Relaxed structures: SnGeO4

In SnGeO4, every Sn atom was replaced by Si or Ti. Each began in the structure of SnGeO4, and the atoms and the lattice relaxed within its symmetry.

SnGeO4 (Cmmm), relaxed in vdW-DF-C09 (SIESTA):
{"group": "Cmmm", "cell": {"a": 6.49, "b": 6.611, "c": 3.117}, "sites": [["Ge", "2c", 0, 0.5, 0.5], ["O", "4h", 0.2073, 0, 0.5], ["O", "4i", 0, 0.3174, 0], ["Sn", "2a", 0, 0, 0]]}

SiGeO4 (Cmmm), relaxed in vdW-DF-C09 (SIESTA):
{"group": "Cmmm", "cell": {"a": 6.088, "b": 6.151, "c": 2.823}, "sites": [["Ge", "2c", 0, 0.5, 0.5], ["O", "4g", 0.2038, 0.5, 0], ["O", "4j", 0, 0.1856, 0.5], ["Si", "2a", 0, 0, 0]]}

TiGeO4 (Cmmm), held on the lattice of SnGeO4, relaxed in PBEsol (Quantum ESPRESSO):
{"group": "Cmmm", "cell": {"a": 6.449, "b": 6.561, "c": 3.061}, "sites": [["Ge", "2c", 0, 0.5, 0.5], ["O", "4h", 0.1956, 0, 0.5], ["O", "4i", 0, 0.3103, 0], ["Ti", "2a", 0, 0, 0]]}
